Relaxed structures: Cd5ZnS3Se3

Biaxial strain was applied to Cd5ZnS3Se3 in the (0001) plane. Positive strain is tensile. Indices refer to the conventional cell of the ordered crystal (P3m1). The atoms and the rest of the lattice relaxed, so that the only stress is the imposed one.

Cd5ZnS3Se3 (P3m1), relaxed in PBE+D4 (CP2K):
{"group": "P3m1", "cell": {"a": 4.184, "c": 20.736}, "sites": [["Cd", "1a", 0, 0, 0.0033], ["Cd", "1a", 0, 0, 0.6631], ["Cd", "1c", "2/3", "1/3", 0.1808], ["Cd", "1c", "2/3", "1/3", 0.4853], ["Cd", "1c", "2/3", "1/3", 0.8403], ["S", "1a", 0, 0, 0.445], ["S", "1c", "2/3", "1/3", 0.3037], ["S", "1c", "2/3", "1/3", 0.9629], ["Se", "1a", 0, 0, 0.1312], ["Se", "1a", 0, 0, 0.7907], ["Se", "1c", "2/3", "1/3", 0.6135], ["Zn", "1a", 0, 0, 0.332]]}

Cd5ZnS3Se3 (P3m1), -1% biaxial strain in the (0001) plane, relaxed in r2SCAN (VASP):
{"group": "P3m1", "cell": {"a": 4.142, "c": 20.861}, "sites": [["Cd", "1a", 0, 0, 0.0037], ["Cd", "1a", 0, 0, 0.6635], ["Cd", "1c", "2/3", "1/3", 0.1812], ["Cd", "1c", "2/3", "1/3", 0.4862], ["Cd", "1c", "2/3", "1/3", 0.8404], ["S", "1a", 0, 0, 0.4451], ["S", "1c", "2/3", "1/3", 0.303], ["S", "1c", "2/3", "1/3", 0.9618], ["Se", "1a", 0, 0, 0.1305], ["Se", "1a", 0, 0, 0.7899], ["Se", "1c", "2/3", "1/3", 0.613], ["Zn", "1a", 0, 0, 0.3336]]}

Cd5ZnS3Se3 (P3m1), -1% biaxial strain in the (0001) plane, relaxed in LDA (GPAW):
{"group": "P3m1", "cell": {"a": 4.046, "c": 20.423}, "sites": [["Cd", "1a", 0, 0, 0.0036], ["Cd", "1a", 0, 0, 0.6639], ["Cd", "1c", "2/3", "1/3", 0.1813], ["Cd", "1c", "2/3", "1/3", 0.4865], ["Cd", "1c", "2/3", "1/3", 0.8408], ["S", "1a", 0, 0, 0.445], ["S", "1c", "2/3", "1/3", 0.3028], ["S", "1c", "2/3", "1/3", 0.9619], ["Se", "1a", 0, 0, 0.1301], ["Se", "1a", 0, 0, 0.7899], ["Se", "1c", "2/3", "1/3", 0.613], ["Zn", "1a", 0, 0, 0.3329]]}

Cd5ZnS3Se3 (P3m1), -1% biaxial strain in the (0001) plane, relaxed in PBE+D4 (CP2K):
{"group": "P3m1", "cell": {"a": 4.142, "c": 20.912}, "sites": [["Cd", "1a", 0, 0, 0.0042], ["Cd", "1a", 0, 0, 0.6638], ["Cd", "1c", "2/3", "1/3", 0.1817], ["Cd", "1c", "2/3", "1/3", 0.486], ["Cd", "1c", "2/3", "1/3", 0.841], ["S", "1a", 0, 0, 0.4441], ["S", "1c", "2/3", "1/3", 0.3033], ["S", "1c", "2/3", "1/3", 0.9622], ["Se", "1a", 0, 0, 0.1306], ["Se", "1a", 0, 0, 0.7899], ["Se", "1c", "2/3", "1/3", 0.6127], ["Zn", "1a", 0, 0, 0.3322]]}

Cd5ZnS3Se3 (P3m1), -0.5% biaxial strain in the (0001) plane, relaxed in r2SCAN (VASP):
{"group": "P3m1", "cell": {"a": 4.163, "c": 20.771}, "sites": [["Cd", "1a", 0, 0, 0.0033], ["Cd", "1a", 0, 0, 0.6633], ["Cd", "1c", "2/3", "1/3", 0.1807], ["Cd", "1c", "2/3", "1/3", 0.4858], ["Cd", "1c", "2/3", "1/3", 0.8402], ["S", "1a", 0, 0, 0.4453], ["S", "1c", "2/3", "1/3", 0.3031], ["S", "1c", "2/3", "1/3", 0.9623], ["Se", "1a", 0, 0, 0.1308], ["Se", "1a", 0, 0, 0.7904], ["Se", "1c", "2/3", "1/3", 0.6134], ["Zn", "1a", 0, 0, 0.3332]]}

Cd5ZnS3Se3 (P3m1), -0.5% biaxial strain in the (0001) plane, relaxed in LDA (GPAW):
{"group": "P3m1", "cell": {"a": 4.067, "c": 20.336}, "sites": [["Cd", "1a", 0, 0, 0.0032], ["Cd", "1a", 0, 0, 0.6635], ["Cd", "1c", "2/3", "1/3", 0.1809], ["Cd", "1c", "2/3", "1/3", 0.4861], ["Cd", "1c", "2/3", "1/3", 0.8405], ["S", "1a", 0, 0, 0.4455], ["S", "1c", "2/3", "1/3", 0.303], ["S", "1c", "2/3", "1/3", 0.9622], ["Se", "1a", 0, 0, 0.1304], ["Se", "1a", 0, 0, 0.7902], ["Se", "1c", "2/3", "1/3", 0.6134], ["Zn", "1a", 0, 0, 0.3328]]}

Cd5ZnS3Se3 (P3m1), -0.5% biaxial strain in the (0001) plane, relaxed in PBE+D4 (CP2K):
{"group": "P3m1", "cell": {"a": 4.163, "c": 20.824}, "sites": [["Cd", "1a", 0, 0, 0.0038], ["Cd", "1a", 0, 0, 0.6634], ["Cd", "1c", "2/3", "1/3", 0.1812], ["Cd", "1c", "2/3", "1/3", 0.4856], ["Cd", "1c", "2/3", "1/3", 0.8406], ["S", "1a", 0, 0, 0.4446], ["S", "1c", "2/3", "1/3", 0.3035], ["S", "1c", "2/3", "1/3", 0.9626], ["Se", "1a", 0, 0, 0.1309], ["Se", "1a", 0, 0, 0.7903], ["Se", "1c", "2/3", "1/3", 0.6131], ["Zn", "1a", 0, 0, 0.3321]]}

Cd5ZnS3Se3 (P3m1), +0.5% biaxial strain in the (0001) plane, relaxed in r2SCAN (VASP):
{"group": "P3m1", "cell": {"a": 4.205, "c": 20.593}, "sites": [["Cd", "1a", 0, 0, 0.0025], ["Cd", "1a", 0, 0, 0.6626], ["Cd", "1c", "2/3", "1/3", 0.1799], ["Cd", "1c", "2/3", "1/3", 0.4851], ["Cd", "1c", "2/3", "1/3", 0.8395], ["S", "1a", 0, 0, 0.4461], ["S", "1c", "2/3", "1/3", 0.3036], ["S", "1c", "2/3", "1/3", 0.9629], ["Se", "1a", 0, 0, 0.1313], ["Se", "1a", 0, 0, 0.7911], ["Se", "1c", "2/3", "1/3", 0.6141], ["Zn", "1a", 0, 0, 0.3329]]}

Cd5ZnS3Se3 (P3m1), +0.5% biaxial strain in the (0001) plane, relaxed in LDA (GPAW):
{"group": "P3m1", "cell": {"a": 4.107, "c": 20.161}, "sites": [["Cd", "1a", 0, 0, 0.0023], ["Cd", "1a", 0, 0, 0.6628], ["Cd", "1c", "2/3", "1/3", 0.18], ["Cd", "1c", "2/3", "1/3", 0.4854], ["Cd", "1c", "2/3", "1/3", 0.8398], ["S", "1a", 0, 0, 0.4463], ["S", "1c", "2/3", "1/3", 0.3035], ["S", "1c", "2/3", "1/3", 0.9629], ["Se", "1a", 0, 0, 0.131], ["Se", "1a", 0, 0, 0.7909], ["Se", "1c", "2/3", "1/3", 0.6141], ["Zn", "1a", 0, 0, 0.3326]]}

Cd5ZnS3Se3 (P3m1), +0.5% biaxial strain in the (0001) plane, relaxed in PBE+D4 (CP2K):
{"group": "P3m1", "cell": {"a": 4.205, "c": 20.649}, "sites": [["Cd", "1a", 0, 0, 0.0029], ["Cd", "1a", 0, 0, 0.6627], ["Cd", "1c", "2/3", "1/3", 0.1804], ["Cd", "1c", "2/3", "1/3", 0.485], ["Cd", "1c", "2/3", "1/3", 0.8399], ["S", "1a", 0, 0, 0.4454], ["S", "1c", "2/3", "1/3", 0.304], ["S", "1c", "2/3", "1/3", 0.9632], ["Se", "1a", 0, 0, 0.1315], ["Se", "1a", 0, 0, 0.791], ["Se", "1c", "2/3", "1/3", 0.6138], ["Zn", "1a", 0, 0, 0.3319]]}

Cd5ZnS3Se3 (P3m1), +1% biaxial strain in the (0001) plane, relaxed in r2SCAN (VASP):
{"group": "P3m1", "cell": {"a": 4.226, "c": 20.503}, "sites": [["Cd", "1a", 0, 0, 0.0021], ["Cd", "1a", 0, 0, 0.6622], ["Cd", "1c", "2/3", "1/3", 0.1795], ["Cd", "1c", "2/3", "1/3", 0.4848], ["Cd", "1c", "2/3", "1/3", 0.8392], ["S", "1a", 0, 0, 0.4465], ["S", "1c", "2/3", "1/3", 0.3038], ["S", "1c", "2/3", "1/3", 0.9633], ["Se", "1a", 0, 0, 0.1317], ["Se", "1a", 0, 0, 0.7915], ["Se", "1c", "2/3", "1/3", 0.6145], ["Zn", "1a", 0, 0, 0.3328]]}

Cd5ZnS3Se3 (P3m1), +1% biaxial strain in the (0001) plane, relaxed in LDA (GPAW):
{"group": "P3m1", "cell": {"a": 4.128, "c": 20.072}, "sites": [["Cd", "1a", 0, 0, 0.0019], ["Cd", "1a", 0, 0, 0.6624], ["Cd", "1c", "2/3", "1/3", 0.1796], ["Cd", "1c", "2/3", "1/3", 0.485], ["Cd", "1c", "2/3", "1/3", 0.8394], ["S", "1a", 0, 0, 0.4468], ["S", "1c", "2/3", "1/3", 0.3038], ["S", "1c", "2/3", "1/3", 0.9632], ["Se", "1a", 0, 0, 0.1313], ["Se", "1a", 0, 0, 0.7913], ["Se", "1c", "2/3", "1/3", 0.6145], ["Zn", "1a", 0, 0, 0.3325]]}

Cd5ZnS3Se3 (P3m1), +1% biaxial strain in the (0001) plane, relaxed in PBE+D4 (CP2K):
{"group": "P3m1", "cell": {"a": 4.226, "c": 20.563}, "sites": [["Cd", "1a", 0, 0, 0.0025], ["Cd", "1a", 0, 0, 0.6623], ["Cd", "1c", "2/3", "1/3", 0.18], ["Cd", "1c", "2/3", "1/3", 0.4847], ["Cd", "1c", "2/3", "1/3", 0.8395], ["S", "1a", 0, 0, 0.446], ["S", "1c", "2/3", "1/3", 0.3042], ["S", "1c", "2/3", "1/3", 0.9634], ["Se", "1a", 0, 0, 0.1317], ["Se", "1a", 0, 0, 0.7913], ["Se", "1c", "2/3", "1/3", 0.6142], ["Zn", "1a", 0, 0, 0.332]]}

Cd5ZnS3Se3 (P3m1), +1% biaxial strain in the (0001) plane, other dimensions held, relaxed in r2SCAN (VASP):
{"group": "P3m1", "cell": {"a": 4.226, "c": 20.685}, "sites": [["Cd", "1a", 0, 0, 0.0024], ["Cd", "1a", 0, 0, 0.6625], ["Cd", "1c", "2/3", "1/3", 0.1797], ["Cd", "1c", "2/3", "1/3", 0.4852], ["Cd", "1c", "2/3", "1/3", 0.8394], ["S", "1a", 0, 0, 0.4463], ["S", "1c", "2/3", "1/3", 0.3035], ["S", "1c", "2/3", "1/3", 0.9628], ["Se", "1a", 0, 0, 0.1314], ["Se", "1a", 0, 0, 0.7911], ["Se", "1c", "2/3", "1/3", 0.6143], ["Zn", "1a", 0, 0, 0.3333]]}

Cd5ZnS3Se3 (P3m1), +1% biaxial strain in the (0001) plane, other dimensions held, relaxed in LDA (GPAW):
{"group": "P3m1", "cell": {"a": 4.128, "c": 20.248}, "sites": [["Cd", "1a", 0, 0, 0.0023], ["Cd", "1a", 0, 0, 0.6628], ["Cd", "1c", "2/3", "1/3", 0.1798], ["Cd", "1c", "2/3", "1/3", 0.4855], ["Cd", "1c", "2/3", "1/3", 0.8396], ["S", "1a", 0, 0, 0.4465], ["S", "1c", "2/3", "1/3", 0.3034], ["S", "1c", "2/3", "1/3", 0.9628], ["Se", "1a", 0, 0, 0.131], ["Se", "1a", 0, 0, 0.791], ["Se", "1c", "2/3", "1/3", 0.6143], ["Zn", "1a", 0, 0, 0.3328]]}

Cd5ZnS3Se3 (P3m1), +1% biaxial strain in the (0001) plane, other dimensions held, relaxed in PBE+D4 (CP2K):
{"group": "P3m1", "cell": {"a": 4.226, "c": 20.736}, "sites": [["Cd", "1a", 0, 0, 0.0029], ["Cd", "1a", 0, 0, 0.6627], ["Cd", "1c", "2/3", "1/3", 0.1802], ["Cd", "1c", "2/3", "1/3", 0.485], ["Cd", "1c", "2/3", "1/3", 0.8398], ["S", "1a", 0, 0, 0.4455], ["S", "1c", "2/3", "1/3", 0.3038], ["S", "1c", "2/3", "1/3", 0.9632], ["Se", "1a", 0, 0, 0.1315], ["Se", "1a", 0, 0, 0.7911], ["Se", "1c", "2/3", "1/3", 0.6139], ["Zn", "1a", 0, 0, 0.332]]}
